Relaxed structures: MnCoCdSi

Films of MnCoCdSi with (110) faces were cut to different thicknesses. Each has the bulk's composition, and bare surfaces. The in-plane lattice was held at the bulk's, and all atoms relaxed.

The (110) surface of MnCoCdSi (P4mm), 3.9 Å film, spin-polarized, relaxed in PBEsol (GPAW):
8
Lattice="6.8512 0 0 0 3.8828 0 0 0 14.9406" pbc="T T F"
Si 3.251 1.941 6.341
Cd 0.131 1.941 6.385
Co 2.127 0 6.582
Mn 4.768 0 6.566
Co 2.127 1.941 8.359
Mn 4.768 1.941 8.375
Cd 0.131 0 8.556
Si 3.251 0 8.599

The (110) surface of MnCoCdSi (P4mm), 5.8 Å film, spin-polarized, relaxed in PBEsol (GPAW):
12
Lattice="6.8512 0 0 0 3.8828 0 0 0 16.8812" pbc="T T F"
Cd 0.156 1.941 6.314
Si 3.261 1.941 6.397
Co 2.104 0 6.553
Mn 4.811 0 6.583
Cd 0.077 0 8.441
Si 3.244 0 8.441
Co 2.059 1.941 8.441
Mn 4.786 1.941 8.441
Co 2.104 0 10.329
Mn 4.811 0 10.298
Si 3.261 1.941 10.485
Cd 0.156 1.941 10.568

The (110) surface of MnCoCdSi (P4mm), 7.8 Å film, spin-polarized, relaxed in PBEsol (GPAW):
16
Lattice="6.8512 0 0 0 3.8828 0 0 0 18.8219" pbc="T T F"
Cd 0.156 1.941 6.291
Si 3.267 1.941 6.424
Co 2.122 0 6.575
Mn 4.781 0 6.581
Cd 0.07 0 8.375
Mn 4.833 1.941 8.432
Si 3.284 0 8.476
Co 2.04 1.941 8.463
Si 3.284 1.941 10.346
Co 2.04 0 10.359
Mn 4.833 0 10.39
Cd 0.07 1.941 10.447
Co 2.122 1.941 12.247
Mn 4.781 1.941 12.241
Si 3.267 0 12.398
Cd 0.156 0 12.531
